Computed properties of Mg2LaS3 (P-3m1)

Mg2LaS3 was derived from Ca2LaS3 (P-3m1) by replacing Ca by Mg.

How was it computed?
We optimised the atoms and lattice with plane-wave r2SCAN, keeping the symmetry. For comparison we relaxed it with the hybrid HSE06, PBEsol and the machine-learned potential PET-OMat-S.

Computing times, on virtual CPUs of a shared AMD EPYC server
Method | k-points | One run
r2SCAN | 10×10×4 | 32 s on 1 CPU
PBEsol | 10×10×4 | 19 s on 1 CPU
r2SCAN+SOC | 10×10×4 | 55 s on 1 CPU
HSE06 | 8×8×3 | 41 s on 2 CPUs
PET-OMat-S | n/a | under 1 s on 1 CPU
One run is the wall time to compute the 6-atom cell from scratch, at fixed geometry with those k-points, plus any analysis of its bands, orbitals and charges, which differs between methods.

The formation energy's elemental references include the S8 molecule. HSE06 tends to make a metal's bands too wide and its moments too large, so a GGA is often nearer to measurement. The density of states is a broadened average over interpolated bands, and can be 20% or more from the value at the Fermi level itself.

Where are the atoms?
Trigonal, P-3m1 (No. 164), with a = 3.792 Å, c = 9.762 Å
S 1b (0, 0, 1/2), 2d (2/3, 1/3, 0.201)
Mg 2d (1/3, 2/3, 0.348)
La 1a (0, 0, 0)

What does the calculation predict?
Property | r2SCAN | HSE06 | PBEsol | PET-OMat-S
Formation energy (eV/atom) | −1.840 | −1.743 | −1.652 | −1.582
Volume per atom (Å³) | 20.26 | 20.08 | 19.75 | 20.43
Bulk modulus (GPa) | n/a | 78 | 78 | 72
Density of states at E_F (states/eV per atom) | 0.29 | 0.22 | 0.28 | n/a
Shear modulus (GPa) | n/a | n/a | 45 | 39
Debye temperature from elasticity (K) | n/a | n/a | 413 | 386
Highest phonon at Γ (cm⁻¹) | 365 | 366 | 360 | 346

It has no band gap in r2SCAN, and the states at the Fermi level are mainly La d. It has none in HSE06 either.

What is known of its stability?
At 0 K, r2SCAN finds no imaginary vibration at the zone centre.